Relaxed structures: W3Ag2

Films of W3Ag2 were cut with (001) or (110) faces. Each has the bulk's composition, and bare surfaces. Indices refer to the conventional cell of the ordered crystal (C2/m). On the tetragonal axes of the simpler crystal in which Ag and W aren't told apart, (001) is of the type {334} and (110) is of the type {321}. The in-plane lattice was held at the bulk's, and all atoms relaxed.

The (001) surface of W3Ag2 (C2/m), 7.9 Å film, relaxed in PBEsol (GPAW):
15
Lattice="7.2176 0.03 0 -1.3404 4.1597 0 0 0 20.5695" pbc="T T F"
Ag 4.994 3.905 6.67
W 2.452 3.086 7.269
W -0.413 2.163 7.767
Ag 1.606 0.518 8.17
W 4.26 1.373 8.23
Ag 4.864 3.863 9.457
W 2.159 2.992 9.697
W -0.437 2.155 10.285
W 4.184 1.348 10.873
Ag 1.48 0.477 11.112
W 2.083 2.967 12.34
Ag 4.737 3.822 12.4
W -0.461 2.147 12.802
W 3.892 1.254 13.301
Ag 1.35 0.435 13.899

The (110) surface of W3Ag2 (C2/m), 8.4 Å film, relaxed in PBEsol (GPAW):
10
Lattice="2.6462 -0.037 0 -0.4145 7.2064 0 0 0 20.5532" pbc="T T F"
Ag 0.278 5.774 6.53
W 0.566 3.112 7.628
W 2.131 0.643 7.951
W 1.601 5.166 9.028
Ag 1.898 2.566 10.107
Ag 0.711 0.113 10.446
W 0.592 4.719 11.525
W 0.478 2.035 12.602
W 1.628 6.772 12.926
Ag 1.916 4.111 14.023
